Crystal record: Be2BiCl (P3m1)

This crystal was built from Be2AsI (P3m1; itself made from CdTe by substitution) by replacing As by Bi, then replacing I by Cl.

Method
The geometry is from PBE+D3(BJ) (VASP, 450 eV cutoff) under symmetry constraints. Values from RPBE+D3 (GPAW) follow a separate relaxation.

Computing times, on virtual CPUs of a shared server
Method | k-points | One run
PBE+D3(BJ) (VASP) | 10×10×5 | not given
RPBE+D3 (GPAW) | 10×10×5 | 52 s on 2 CPUs
HSE06 (VASP) | 5×5×3 | not given
One run is the wall time to compute the 4-atom cell from scratch, at fixed geometry with those k-points, plus any analysis of its bands, orbitals and charges, which differs between methods.

The cell's proportions changed by 33% as it relaxed. A machine-learned potential finds that this structure, once disturbed, distorts and gains at least 211 meV per atom. The density of states is a broadened average over interpolated bands, and can be 20% or more from the value at the Fermi level itself.

Structure
data_Be2BiCl
_symmetry_space_group_name_H-M 'P3m1'
_symmetry_Int_Tables_number 156
_cell_length_a 4.218
_cell_length_b 4.218
_cell_length_c 5.276
_cell_angle_alpha 90
_cell_angle_beta 90
_cell_angle_gamma 120
loop_
_atom_site_label
_atom_site_fract_x
_atom_site_fract_y
_atom_site_fract_z
Be1 0.3333 0.6667 0.0131
Be2 0.6667 0.3333 0.4178
Bi1 0.6667 0.3333 0.9081
Cl1 0.3333 0.6667 0.411

Stability
At 0 K, PBE+D3(BJ) finds it unstable, with imaginary vibration at the zone centre (down to 221i cm⁻¹). In PBE+D3(BJ) it is unstable against its elements.

Properties
Property | Method and value
Formation energy (eV/atom) | PBE+D3(BJ) gives 0.231
Volume per atom (Å³) | PBE+D3(BJ) gives 20.32, RPBE+D3 gives 21.04
Density of states at E_F (states/eV per atom) | PBE+D3(BJ) gives 0.18, RPBE+D3 gives 0.18
Highest phonon at Γ (cm⁻¹) | PBE+D3(BJ) gives 419

It has no band gap in PBE+D3(BJ), and the states at the Fermi level are mainly Bi p and Be p.